Relaxed structures: In3Ga4AlSb8

One point defect at a time was put into In3Ga4AlSb8: In-on-Ga antisite (site 4 of 4); Ga-on-In antisite (site 2 of 3); In interstitial. The perfect cell has 32 atoms. Its lattice was held, and the atoms relaxed.

In3Ga4AlSb8 (Pm), relaxed in r2SCAN:
{"group": "Pm", "cell": {"a": 7.718, "b": 4.45, "c": 14.765, "beta": 99.91}, "sites": [["Al", "1b", 0.7549, 0.5, 0.2542], ["Ga", "1a", 0.9996, 0, 0.5004], ["Ga", "1b", 0.0008, 0.5, 0.0002], ["Ga", "1b", 0.2448, 0.5, 0.7459], ["Ga", "1b", 0.4993, 0.5, 0.5003], ["In", "1a", 0.249, 0, 0.2518], ["In", "1a", 0.5008, 0, 0.9988], ["In", "1a", 0.7505, 0, 0.7481], ["Sb", "1a", 0.1752, 0, 0.059], ["Sb", "1a", 0.4221, 0, 0.8049], ["Sb", "1a", 0.6854, 0, 0.5554], ["Sb", "1a", 0.9294, 0, 0.3175], ["Sb", "1b", 0.1848, 0.5, 0.5607], ["Sb", "1b", 0.4508, 0.5, 0.3173], ["Sb", "1b", 0.7028, 0.5, 0.0686], ["Sb", "1b", 0.9497, 0.5, 0.817]]}

In3Ga4AlSb8 (Pm), relaxed in PBEsol:
{"group": "Pm", "cell": {"a": 7.69, "b": 4.43, "c": 14.71, "beta": 99.95}, "sites": [["Al", "1a", 0.7546, 0, 0.254], ["Ga", "1a", 0.0008, 0, 0.0001], ["Ga", "1a", 0.245, 0, 0.7458], ["Ga", "1a", 0.4991, 0, 0.5007], ["Ga", "1b", 0.9997, 0.5, 0.5008], ["In", "1b", 0.2487, 0.5, 0.2517], ["In", "1b", 0.5005, 0.5, 0.9987], ["In", "1b", 0.7503, 0.5, 0.7479], ["Sb", "1a", 0.1849, 0, 0.5607], ["Sb", "1a", 0.4507, 0, 0.3175], ["Sb", "1a", 0.7029, 0, 0.0683], ["Sb", "1a", 0.9501, 0, 0.8169], ["Sb", "1b", 0.1754, 0.5, 0.0591], ["Sb", "1b", 0.4224, 0.5, 0.805], ["Sb", "1b", 0.6853, 0.5, 0.5553], ["Sb", "1b", 0.9296, 0.5, 0.3177]]}

A neutral In-on-Ga antisite (site 4 of 4) in In3Ga4AlSb8 (Pm), 32-atom cell, relaxed in r2SCAN:
32
Lattice="0 -8.8994 0 7.7178 -4.4497 0.0086 -2.5564 4.4497 14.5422" pbc="T T T"
Ga 7.715 -4.45 0.007
Sb 0.02 -4.45 2.595
Sb -0.084 0 2.664
Sb 3.915 -6.586 2.796
Sb 3.915 -2.313 2.796
In 5.18 -8.899 3.704
In 1.276 -6.677 3.67
Ga 5.177 -4.45 3.706
In 1.276 -2.222 3.67
Sb 5.166 -4.45 6.401
Sb 5.16 -8.899 6.522
Sb 1.287 -6.673 6.473
Sb 1.287 -2.226 6.473
Ga 2.583 -4.45 7.275
Ga -1.272 -2.214 7.296
Ga 2.567 0 7.3
Ga -1.272 2.214 7.296
Sb 2.493 -4.45 9.935
Sb -1.195 -2.221 9.943
Sb 2.488 0 9.947
Sb -1.195 2.221 9.943
Al -0.013 0 10.842
In 3.884 -6.674 10.887
Al -0.012 -4.45 10.855
In 3.884 -2.225 10.887
Sb -0.082 0 13.506
Sb -0.084 -4.45 13.553
Sb 3.964 -6.676 13.687
Sb 3.964 -2.223 13.687
In 1.292 -2.21 14.535
Ga -2.54 0 14.496
In 1.292 2.21 14.535

A neutral In-on-Ga antisite (site 4 of 4) in In3Ga4AlSb8 (Pm), 32-atom cell, relaxed in PBEsol:
32
Lattice="0 -8.8603 0 7.6898 -4.4301 0.0057 -2.5525 4.4301 14.4871" pbc="T T T"
Ga 7.687 -4.43 0.007
Sb 0.015 -4.43 2.587
Sb -0.086 0 2.656
Sb 3.897 -6.557 2.783
Sb 3.897 -2.303 2.783
In 5.158 -8.86 3.689
In 1.27 -6.648 3.66
Ga 5.159 -4.43 3.695
In 1.27 -2.212 3.66
Sb 1.279 -6.644 6.45
Sb 5.144 -4.43 6.376
Sb 1.279 -2.217 6.45
Sb 5.139 -8.86 6.493
Ga 2.574 -4.43 7.241
Ga -1.27 -2.204 7.262
Ga 2.557 0 7.263
Ga -1.27 2.204 7.262
Sb 2.483 -4.43 9.894
Sb -1.195 -2.212 9.902
Sb 2.478 0 9.904
Sb -1.195 2.212 9.902
In 3.869 -6.645 10.843
Al -0.014 -4.43 10.817
In 3.869 -2.215 10.843
Al -0.015 0 10.801
Sb -0.091 -4.43 13.505
Sb -0.088 0 13.458
Sb 3.943 -6.648 13.633
Sb 3.943 -2.213 13.633
Ga -2.538 0 14.441
In 1.283 -2.2 14.479
In 1.283 2.2 14.479

A neutral Ga-on-In antisite (site 2 of 3) in In3Ga4AlSb8 (Pm), 32-atom cell, relaxed in r2SCAN:
32
Lattice="0 -8.8994 0 7.7178 -4.4497 0.0086 -2.5564 4.4497 14.5422" pbc="T T T"
Ga 0.01 -8.884 0.032
In 3.839 -6.675 0.044
Ga 0.01 -4.465 0.032
In 3.854 -2.225 0.021
Sb -0.029 -4.531 2.716
Sb -0.029 0.081 2.716
Sb 3.958 -2.225 2.841
Sb 3.862 -6.675 2.878
Ga 5.174 -8.899 3.7
Ga 1.28 -6.675 3.667
Ga 5.174 -4.45 3.7
In 1.278 -2.225 3.662
Sb 1.284 -6.675 6.344
Sb 5.163 -8.898 6.391
Sb 5.163 -4.451 6.391
Sb 1.288 -2.225 6.464
Ga 2.574 -8.887 7.243
Ga -1.267 -6.675 7.235
Ga 2.574 -4.462 7.243
Ga -1.277 -2.225 7.263
Sb 2.493 -4.454 9.917
Sb -1.2 -2.225 9.924
Sb 2.493 0.005 9.917
Sb -1.194 2.225 9.907
Al -0.013 -4.451 10.843
Al -0.013 0.001 10.843
In 3.883 -6.675 10.888
In 3.886 -2.225 10.898
Sb -0.084 -4.45 13.545
Sb -0.084 0 13.545
Sb 3.966 -6.675 13.695
Sb 3.967 -2.225 13.735

A neutral Ga-on-In antisite (site 2 of 3) in In3Ga4AlSb8 (Pm), 32-atom cell, relaxed in PBEsol:
32
Lattice="0 -8.8603 0 7.6898 -4.4301 0.0057 -2.5525 4.4301 14.4871" pbc="T T T"
Ga 0.008 -8.845 0.035
In 3.827 -6.645 0.044
Ga 0.008 -4.445 0.035
In 3.84 -2.215 0.021
Sb -0.032 -4.511 2.707
Sb -0.032 0.081 2.707
Sb 3.941 -2.215 2.829
Sb 3.846 -6.645 2.865
In 1.271 -2.215 3.649
Ga 5.154 -8.858 3.683
Ga 1.275 -6.645 3.654
Ga 5.154 -4.432 3.683
Sb 1.277 -6.645 6.321
Sb 5.141 -8.859 6.363
Sb 5.141 -4.431 6.363
Sb 1.281 -2.215 6.441
Ga 2.566 -8.847 7.21
Ga -1.265 -6.645 7.203
Ga 6.414 -6.645 7.236
Ga 2.566 -4.443 7.21
Sb 2.483 -4.434 9.876
Sb -1.199 -2.215 9.883
Sb 2.483 0.004 9.876
Sb -1.195 2.215 9.867
In 3.868 -6.645 10.846
Al -0.015 -4.432 10.804
Al -0.015 0.002 10.804
In 3.87 -2.215 10.857
Sb -0.091 -4.43 13.498
Sb -0.091 0 13.498
Sb 3.944 -6.645 13.641
Sb 3.946 -2.215 13.68

A neutral In interstitial in In3Ga4AlSb8 (Pm), 32-atom cell, relaxed in r2SCAN:
33
Lattice="0 -8.8994 0 7.7178 -4.4497 0.0086 -2.5564 4.4497 14.5422" pbc="T T T"
In 4.703 -8.461 0.63
In 4.703 -5.158 0.63
Sb -0.106 -4.584 2.619
Sb 3.918 -2.36 2.613
Sb -0.106 -0.136 2.619
Sb 3.994 -6.809 3.026
In 1.241 -6.809 3.638
In 1.293 -2.36 3.621
Ga 5.172 -9.136 3.777
Ga 5.172 -4.483 3.777
Sb 5.142 -9.089 6.445
Sb 5.142 -4.53 6.445
Sb 1.246 -2.36 6.426
Sb 1.27 -6.809 6.452
Ga 6.385 -6.809 7.191
Ga 2.546 -4.572 7.248
Ga 2.546 -0.147 7.248
Ga -1.268 2.09 7.334
Sb -1.281 -2.36 9.827
Sb 2.42 -4.605 9.9
Sb 2.42 -0.114 9.9
Sb -1.284 2.09 9.971
Al -0.094 -4.561 10.767
Al -0.094 -0.158 10.767
In 3.835 -6.809 10.88
In 3.758 -2.36 10.857
Sb -0.132 -4.18 13.41
Sb -0.132 -0.54 13.41
Sb 3.684 -6.809 13.69
Sb 4.122 -2.36 13.654
In 0.745 2.09 14.177
Ga -2.535 -4.467 14.475
Ga -2.535 -0.253 14.475

A neutral In interstitial in In3Ga4AlSb8 (Pm), 32-atom cell, relaxed in PBEsol:
33
Lattice="0 -8.8603 0 7.6898 -4.4301 0.0057 -2.5525 4.4301 14.4871" pbc="T T T"
In 4.724 -8.479 0.645
In 4.724 -5.08 0.645
Sb 3.916 -2.349 2.537
Sb -0.113 -4.559 2.596
Sb -0.113 -0.14 2.596
Sb 3.976 -6.779 3.003
In 1.227 -6.779 3.618
In 1.309 -2.349 3.583
Ga 5.149 -9.107 3.769
Ga 5.149 -4.452 3.769
Sb 5.127 -9.058 6.431
Sb 1.27 -6.779 6.429
Sb 5.127 -4.501 6.431
Sb 1.241 -2.349 6.386
Ga 6.359 -6.779 7.145
Ga 2.539 -4.548 7.215
Ga 2.539 -0.151 7.215
Ga -1.25 2.081 7.338
Sb -1.283 -2.349 9.781
Sb 2.413 -4.591 9.863
Sb 2.413 -0.107 9.863
Sb -1.299 2.081 9.978
Al -0.091 -4.534 10.734
Al -0.091 -0.164 10.734
In 3.824 -6.779 10.863
In 3.715 -2.349 10.853
Sb -0.102 -4 13.355
Sb -0.102 -0.698 13.355
Sb 4.147 -2.349 13.634
Sb 3.575 -6.779 13.659
In 0.538 2.081 14.035
Ga -2.501 -4.398 14.403
Ga -2.501 -0.3 14.403
